Computed properties of ZrSi2C3 (P3m1)

This crystal was derived from TiSi2C3 (P3m1; itself made from SiC by substitution) by replacing Ti by Zr.

How was it computed?
VASP relaxed the cell in PBE, with PBE PAW potentials (C, Si, Zr_sv), a 520 eV cutoff, Gaussian smearing of 0.1 eV. A copy was also relaxed with the machine-learned potential SevenNet-0.

Computing times, on virtual CPUs of a shared server
Method | k-points | One run
PBE (VASP) | 12×12×2 | 4.4 min on 2 CPUs
SevenNet-0 | n/a | under 1 s on 1 CPU
One run is the wall time to compute the 12-atom cell from scratch, at fixed geometry with those k-points, plus any analysis of its bands, orbitals and charges, which differs between methods.

The formation energy's elemental references include diamond-cubic C.

Where are the atoms?
Trigonal, P3m1 (No. 156), with a = 3.246 Å, c = 16.334 Å
C 1a (0, 0, 0.9042), 1a (0, 0, 0.3610), 1b (1/3, 2/3, 0.7104), 1c (2/3, 1/3, 0.2082), 1c (2/3, 1/3, 0.5141), 1b (1/3, 2/3, 0.0547)
Si 1c (2/3, 1/3, 0.3256), 1b (1/3, 2/3, 0.1720), 1a (0, 0, 0.4792), 1a (0, 0, 0.0181)
Zr 1b (1/3, 2/3, 0.8454), 1c (2/3, 1/3, 0.6532)

Zr has 4 C at 2.09 to 2.27 Å; Si has 4 C at 1.86 to 1.97 Å.

What does the calculation predict?
Method | Band gap (eV) | Formation energy (eV/atom) | Volume per atom (Å³) | Bulk modulus (GPa)
PBE | 0.83 | −0.097 | 12.42 | n/a
SevenNet-0 | n/a | −0.140 | 12.34 | 193

In PBE the gap is nearly direct; the valence edge is mainly C p; the conduction edge is mainly Zr d.

What is known of its stability?
At 0 K, SevenNet-0 finds no imaginary vibration in a supercell of 48 atoms.